Relaxed structures: BaFBr

In BaFBr, every Br atom was replaced by Cl or I. Each began in the structure of BaFBr, and the atoms and the lattice relaxed within its symmetry.

BaFBr (P4/nmm), relaxed in LDA (GPAW):
{"group": "P4/nmm", "origin": 2, "cell": {"a": 4.418, "c": 7.258}, "sites": [["Ba", "2c", 0.25, 0.25, 0.8073], ["Br", "2c", 0.25, 0.25, 0.3509], ["F", "2a", 0.25, 0.75, 0]]}

BaFBr (P4/nmm), relaxed in optB88-vdW (CP2K):
{"group": "P4/nmm", "origin": 2, "cell": {"a": 4.566, "c": 7.493}, "sites": [["Ba", "2c", 0.25, 0.25, 0.8073], ["Br", "2c", 0.25, 0.25, 0.3506], ["F", "2a", 0.25, 0.75, 0]]}

BaFCl (P4/nmm), relaxed in optB88-vdW (CP2K):
{"group": "P4/nmm", "origin": 2, "cell": {"a": 4.442, "c": 7.276}, "sites": [["Ba", "2c", 0.25, 0.25, 0.7939], ["Cl", "2c", 0.25, 0.25, 0.3512], ["F", "2a", 0.25, 0.75, 0]]}

BaFI (P4/nmm), relaxed in optB88-vdW (CP2K):
{"group": "P4/nmm", "origin": 2, "cell": {"a": 4.718, "c": 7.996}, "sites": [["Ba", "2c", 0.25, 0.25, 0.8281], ["F", "2a", 0.25, 0.75, 0], ["I", "2c", 0.25, 0.25, 0.3473]]}

BaFI (P4/nmm), held on the lattice of BaFBr, relaxed in PBEsol (Quantum ESPRESSO):
{"group": "P4/nmm", "origin": 2, "cell": {"a": 4.472, "c": 7.405}, "sites": [["Ba", "2c", 0.25, 0.25, 0.8213], ["F", "2a", 0.25, 0.75, 0], ["I", "2c", 0.25, 0.25, 0.3553]]}

BaFI (P4/nmm), held on the lattice of BaFBr, relaxed in LDA (GPAW):
{"group": "P4/nmm", "origin": 2, "cell": {"a": 4.418, "c": 7.257}, "sites": [["Ba", "2c", 0.25, 0.25, 0.8218], ["F", "2a", 0.25, 0.75, 0], ["I", "2c", 0.25, 0.25, 0.3541]]}

BaFI (P4/nmm), held on the lattice of BaFBr, relaxed in optB88-vdW (CP2K):
{"group": "P4/nmm", "origin": 2, "cell": {"a": 4.566, "c": 7.493}, "sites": [["Ba", "2c", 0.25, 0.25, 0.8212], ["F", "2a", 0.25, 0.75, 0], ["I", "2c", 0.25, 0.25, 0.3515]]}
